Triclinic YCuMo2O8 from first principles

This crystal was modelled from YCuW2O8 (P-1) by replacing W by Mo.

We optimised the atoms and lattice with plane-wave r2SCAN in VASP, keeping the symmetry. We then ran G0W0@r2SCAN (VASP) on the result. For comparison we relaxed it with PBEsol (GPAW).

Computing times, on virtual CPUs of a shared AMD EPYC server
Method | k-points | One run
r2SCAN (VASP) | 6×5×5 | not given
PBEsol (GPAW) | 6×5×5 | 4.2 min on 8 CPUs
HSE06 (Quantum ESPRESSO) | 3×3×3 | not given
G0W0@r2SCAN (VASP) | 3×2×2 | not given
evGW0@r2SCAN (VASP) | 3×2×2 | not given
G0W0+BSE (VASP) | 6×6×5 | not given
One run is the wall time to compute the 12-atom cell from scratch, at fixed geometry with those k-points, plus any analysis of its bands, orbitals and charges, which differs between methods. The time of a method with +BSE in its name includes its semilocal bands and screening, but not the run whose gap it borrows.

The G0W0@r2SCAN k-mesh misses a band edge, which was reached by a step of 0.08 eV along the r2SCAN bands. Optical values are for the mean permittivity over polarisations, from direct transitions, broadened by 0.1 eV or more, and lack excitons, local fields and phonons. They have a k-mesh of their own (8×8×8), which can leave them a few per cent off. For G0W0@r2SCAN they come from the transitions of r2SCAN, all moved by the difference between the direct gaps, which can jump by a few tenths of an eV where that gap changes its k-point or its bands. The onset of absorption is not the band gap. In tests on known crystals, it was typically 23% too low in PBEsol and 8% too low in r2SCAN. A review of the runs doubts the onset of strong absorption (10 per μm) and band gap, as the cell's symmetry or starting geometry may have kept it from a lower structure.

The crystal is triclinic (P-1). Its primitive cell in fractional coordinates:
a, b, c = 4.977, 6.038, 6.004 Å; α, β, γ = 110.28°, 92.54°, 113.15°
O 0.99 0.2496 0.7837
O 0.01 0.7504 0.2163
O 0.04 0.6967 0.6706
O 0.96 0.3033 0.3294
O 0.4451 0.2899 0.5209
O 0.5549 0.7101 0.4791
O 0.4912 0.2712 0.0665
O 0.5088 0.7288 0.9335
Cu 0.5 0 0.5
Y 0 0 0
Mo 0.2374 0.4708 0.6738
Mo 0.7626 0.5292 0.3262

Property | Method and value
Band gap (eV) | r2SCAN gives 0.86, G0W0@r2SCAN gives 1.58, PBEsol gives 0.76
Formation energy (eV/atom) | r2SCAN gives −2.367, PBEsol gives −2.175
Volume per atom (Å³) | r2SCAN gives 12.68, PBEsol gives 12.46
Onset of strong absorption (10 per μm), in eV | r2SCAN gives 1.67, G0W0@r2SCAN gives 2.28, PBEsol gives 1.60

In r2SCAN the gap is indirect; the valence edge is mainly Cu d; the conduction edge is mainly Mo d. The self-consistent evGW0@r2SCAN in the program VASP gives a band gap of 1.73 eV. mBJ in the program VASP has no result, as it failed a test of convergence. Excitons were added by the Bethe-Salpeter equation (G0W0+BSE, in VASP), on r2SCAN bands moved rigidly to the gap of G0W0@r2SCAN. In tests, such excitons' binding energies lay 10 to 90% above those of published calculations. The ions are held still. In a polar crystal their screening weakens the real binding, at times severalfold if it is well under 1 eV. In G0W0+BSE, the lowest direct exciton's binding energy is 0.48 eV. The binding energy counts from the smallest direct gap, and that exciton is dark or weak.

At 0 K, the machine-learned potential PET-OMat-S finds it unstable, with imaginary vibration at the zone centre (down to 34i cm⁻¹).